Computed properties of La2RuAlO6 (I4/m)

The starting structure is that of LaAlO3 (I4/mcm), with half of the Al replaced by Ru in one ordered arrangement.

How was it computed?
The DFT code relaxed the cell in PBE, with the DFT code's soft PAW datasets, plane waves to 420 eV, Gaussian smearing of 0.1 eV. That geometry also served for r2SCAN. A copy was also relaxed with the machine-learned potential MACE-MPA-0.

Computing times, on virtual CPUs of a shared Intel Xeon (Granite Rapids) server
Method | k-points | One run
PBE | 8×8×8 | 3.9 min on 1 CPU
r2SCAN | 8×8×8 | 96 s on 2 CPUs
HSE03 | 4×4×4 | 2.5 min on 2 CPUs
MACE-MPA-0 | n/a | under 1 s on 1 CPU
One run is the wall time to compute the 10-atom cell from scratch, at fixed geometry with those k-points, plus any analysis of its bands, orbitals and charges, which differs between methods.

A machine-learned potential finds that this structure, once disturbed, distorts and gains at least 12 meV per atom. The density of states is a broadened average over interpolated bands, and can be 20% or more from the value at the Fermi level itself. Bulk La2RuAlO6 was computed with parallel spins. At its relaxed geometry under PBE, the lower of two antiparallel starts ends about 15 meV per magnetic atom higher, and no other order was tried. A review of the runs doubts the band gap from HSE03, as the run may have ended in a false, metastable or unconverged electronic or spin state.

Where are the atoms?
The crystal is tetragonal (I4/m). Its primitive cell in POSCAR format:
La2RuAlO6
1.0
3.9408 0 3.8812
3.9408 0 -3.8812
-3.9408 3.8812 0
O Al Ru La
6 1 1 2
Direct
0.8136 0.2934 0.1069
0.1864 0.7066 0.8931
0.2934 0.1864 0.4798
0.7066 0.8136 0.5202
0.7583 0.7583 0
0.2417 0.2417 0
0 0 0
0.5 0.5 0
0.75 0.25 0.5
0.25 0.75 0.5

What does the calculation predict?
Property | PBE | MACE-MPA-0 | r2SCAN
Formation energy (eV/atom) | −2.648 | −2.820 | n/a
Spin moment per atom (μB) | 0.10 | n/a | 0.10
Volume per atom (Å³) | 11.87 | 11.94 | n/a
Density of states at E_F (states/eV per atom) | 0.44 | n/a | 0.37

It has no band gap in PBE, and the states at the Fermi level are mainly Ru d and O p.

What is known of its stability?
At 0 K, PBE finds it unstable, with imaginary vibration at the zone centre (down to 105i cm⁻¹).